Relaxed structures: Zn2GeSiAs4

In Zn2GeSiAs4, a fraction x of the Zn atoms was replaced by Cd. Every composition used one cell of 8 atoms with 2 of these sites, and the atoms and the lattice relaxed.

Zn2GeSiAs4 (I-42m), relaxed in vdW-DF3-opt2 (Quantum ESPRESSO):
{"group": "I-42m", "cell": {"a": 5.611, "c": 11.382}, "sites": [["As", "8i", 0.2433, 0.2433, 0.6269], ["Ge", "2a", 0, 0, 0], ["Si", "2b", 0, 0, 0.5], ["Zn", "4d", 0, 0.5, 0.25]]}

Zn2GeSiAs4 (I-42m), relaxed in r2SCAN+rVV10 (our DFT code):
{"group": "I-42m", "cell": {"a": 5.543, "c": 11.312}, "sites": [["As", "8i", 0.2435, 0.2435, 0.6259], ["Ge", "2a", 0, 0, 0], ["Si", "2b", 0, 0, 0.5], ["Zn", "4d", 0, 0.5, 0.25]]}

Zn2GeSiAs4 (I-42m), relaxed in HISS (our DFT code):
{"group": "I-42m", "cell": {"a": 5.533, "c": 11.361}, "sites": [["As", "8i", 0.2439, 0.2439, 0.6242], ["Ge", "2a", 0, 0, 0], ["Si", "2b", 0, 0, 0.5], ["Zn", "4d", 0, 0.5, 0.25]]}

Zn2GeSiAs4 (I-42m), relaxed in LDA (CP2K):
{"group": "I-42m", "cell": {"a": 5.52, "c": 11.208}, "sites": [["As", "8i", 0.2442, 0.2442, 0.6269], ["Ge", "2a", 0, 0, 0], ["Si", "2b", 0, 0, 0.5], ["Zn", "4d", 0, 0.5, 0.25]]}

ZnCdGeSiAs4 (I-4), relaxed in r2SCAN (our DFT code):
{"group": "I-4", "cell": {"a": 5.637, "c": 11.737}, "sites": [["As", "8g", 0.2308, 0.7451, 0.3801], ["Cd", "2d", 0, 0.5, 0.75], ["Ge", "2a", 0, 0, 0], ["Si", "2b", 0, 0, 0.5], ["Zn", "2c", 0, 0.5, 0.25]]}

ZnCdGeSiAs4 (I-4), relaxed in PBEsol (our DFT code):
{"group": "I-4", "cell": {"a": 5.635, "c": 11.641}, "sites": [["As", "8g", 0.2308, 0.7452, 0.3789], ["Cd", "2d", 0, 0.5, 0.75], ["Ge", "2a", 0, 0, 0], ["Si", "2b", 0, 0, 0.5], ["Zn", "2c", 0, 0.5, 0.25]]}

ZnCdGeSiAs4 (I-4), relaxed in vdW-DF3-opt2 (Quantum ESPRESSO):
{"group": "I-4", "cell": {"a": 5.691, "c": 11.754}, "sites": [["As", "8g", 0.2304, 0.7452, 0.3789], ["Cd", "2d", 0, 0.5, 0.75], ["Ge", "2a", 0, 0, 0], ["Si", "2b", 0, 0, 0.5], ["Zn", "2c", 0, 0.5, 0.25]]}

ZnCdGeSiAs4 (I-4), relaxed in r2SCAN+rVV10 (our DFT code):
{"group": "I-4", "cell": {"a": 5.614, "c": 11.692}, "sites": [["As", "8g", 0.2309, 0.7448, 0.38], ["Cd", "2d", 0, 0.5, 0.75], ["Ge", "2a", 0, 0, 0], ["Si", "2b", 0, 0, 0.5], ["Zn", "2c", 0, 0.5, 0.25]]}

ZnCdGeSiAs4 (I-4), relaxed in HSE06 (our DFT code):
{"group": "I-4", "cell": {"a": 5.637, "c": 11.797}, "sites": [["As", "8g", 0.2319, 0.7458, 0.381], ["Cd", "2d", 0, 0.5, 0.75], ["Ge", "2a", 0, 0, 0], ["Si", "2b", 0, 0, 0.5], ["Zn", "2c", 0, 0.5, 0.25]]}

ZnCdGeSiAs4 (I-4), relaxed in HISS (our DFT code):
{"group": "I-4", "cell": {"a": 5.597, "c": 11.73}, "sites": [["As", "8g", 0.2324, 0.7453, 0.3813], ["Cd", "2d", 0, 0.5, 0.75], ["Ge", "2a", 0, 0, 0], ["Si", "2b", 0, 0, 0.5], ["Zn", "2c", 0, 0.5, 0.25]]}

ZnCdGeSiAs4 (I-4), relaxed in LDA (CP2K):
{"group": "I-4", "cell": {"a": 5.597, "c": 11.554}, "sites": [["As", "8g", 0.2314, 0.7441, 0.3789], ["Cd", "2d", 0, 0.5, 0.75], ["Ge", "2a", 0, 0, 0], ["Si", "2b", 0, 0, 0.5], ["Zn", "2c", 0, 0.5, 0.25]]}

Cd2GeSiAs4 (I-42m), relaxed in HSE06 (our DFT code):
{"group": "I-42m", "cell": {"a": 5.673, "c": 12.292}, "sites": [["As", "8i", 0.2428, 0.2428, 0.6134], ["Cd", "4d", 0, 0.5, 0.25], ["Ge", "2a", 0, 0, 0], ["Si", "2b", 0, 0, 0.5]]}

Cd2GeSiAs4 (I-42m), relaxed in HISS (our DFT code):
{"group": "I-42m", "cell": {"a": 5.632, "c": 12.226}, "sites": [["As", "8i", 0.2433, 0.2433, 0.6131], ["Cd", "4d", 0, 0.5, 0.25], ["Ge", "2a", 0, 0, 0], ["Si", "2b", 0, 0, 0.5]]}
